Relaxed structures: Sb2TeSe

In Sb2TeSe, one Se atom in 12 (site 1 of 3) was replaced by S or Cl. All runs used one cell of 48 atoms, in which the atoms and the lattice relaxed.

Sb2TeSe (P3m1), relaxed in PBE+D3(BJ):
{"group": "P3m1", "cell": {"a": 4.192, "c": 22.812}, "sites": [["Sb", "1a", 0, 0, 0.133], ["Sb", "1a", 0, 0, 0.8619], ["Sb", "1b", "1/3", "2/3", 0.2878], ["Sb", "1b", "1/3", "2/3", 0.5431], ["Sb", "1c", "2/3", "1/3", 0.4734], ["Sb", "1c", "2/3", "1/3", 0.707], ["Se", "1a", 0, 0, 0.6416], ["Se", "1b", "1/3", "2/3", 0.7832], ["Se", "1c", "2/3", "1/3", 0.2102], ["Te", "1a", 0, 0, 0.3642], ["Te", "1b", "1/3", "2/3", 0.0565], ["Te", "1c", "2/3", "1/3", 0.9382]]}

S substituting for Se (site 1 of 3) in Sb2TeSe (P3m1), 1 in 12, relaxed in PBE+D3(BJ):
{"group": "P3m1", "cell": {"a": 8.376, "c": 22.764}, "sites": [["S", "1a", 0, 0, 0.3533], ["Sb", "1a", 0, 0, 0.1385], ["Sb", "1a", 0, 0, 0.8673], ["Sb", "1b", "1/3", "2/3", 0.4566], ["Sb", "1b", "1/3", "2/3", 0.7117], ["Sb", "1c", "2/3", "1/3", 0.2943], ["Sb", "1c", "2/3", "1/3", 0.5241], ["Sb", "3d", 0.001, 0.5005, 0.1389], ["Sb", "3d", 0.1637, 0.3273, 0.2943], ["Sb", "3d", 0.1663, 0.3326, 0.526], ["Sb", "3d", 0.3311, 0.1656, 0.4554], ["Sb", "3d", 0.3334, 0.1667, 0.7118], ["Sb", "3d", 0.5, 0, 0.8671], ["Se", "1b", "1/3", "2/3", 0.2193], ["Se", "1c", "2/3", "1/3", 0.7897], ["Se", "3d", 0.1666, 0.3332, 0.7898], ["Se", "3d", 0.3321, 0.1661, 0.2173], ["Se", "3d", 0.5008, 0.0016, 0.3593], ["Te", "1a", 0, 0, 0.6353], ["Te", "1b", "1/3", "2/3", 0.9438], ["Te", "1c", "2/3", "1/3", 0.0627], ["Te", "3d", 0.167, 0.3339, 0.0621], ["Te", "3d", 0.3335, 0.1668, 0.944], ["Te", "3d", 0.5, 0, 0.6351]]}

Cl substituting for Se (site 1 of 3) in Sb2TeSe (P3m1), 1 in 12, relaxed in PBE+D3(BJ):
{"group": "P3m1", "cell": {"a": 8.421, "c": 22.691}, "sites": [["Cl", "1a", 0, 0, 0.3557], ["Sb", "1a", 0, 0, 0.1389], ["Sb", "1a", 0, 0, 0.8674], ["Sb", "1b", "1/3", "2/3", 0.4575], ["Sb", "1b", "1/3", "2/3", 0.7132], ["Sb", "1c", "2/3", "1/3", 0.2921], ["Sb", "1c", "2/3", "1/3", 0.5279], ["Sb", "3d", 0.0003, 0.5002, 0.8678], ["Sb", "3d", 0.1665, 0.333, 0.5271], ["Sb", "3d", 0.1726, 0.3451, 0.2902], ["Sb", "3d", 0.3335, 0.1668, 0.7128], ["Sb", "3d", 0.3352, 0.1676, 0.4578], ["Sb", "3d", 0.5023, 0.0045, 0.1364], ["Se", "1b", "1/3", "2/3", 0.2199], ["Se", "1c", "2/3", "1/3", 0.7909], ["Se", "3d", 0.0044, 0.5022, 0.3572], ["Se", "3d", 0.1668, 0.3336, 0.7906], ["Se", "3d", 0.3365, 0.1682, 0.2161], ["Te", "1a", 0, 0, 0.6363], ["Te", "1b", "1/3", "2/3", 0.9446], ["Te", "1c", "2/3", "1/3", 0.0593], ["Te", "3d", 0.0003, 0.5001, 0.6365], ["Te", "3d", 0.1657, 0.3314, 0.0619], ["Te", "3d", 0.333, 0.1665, 0.9444]]}
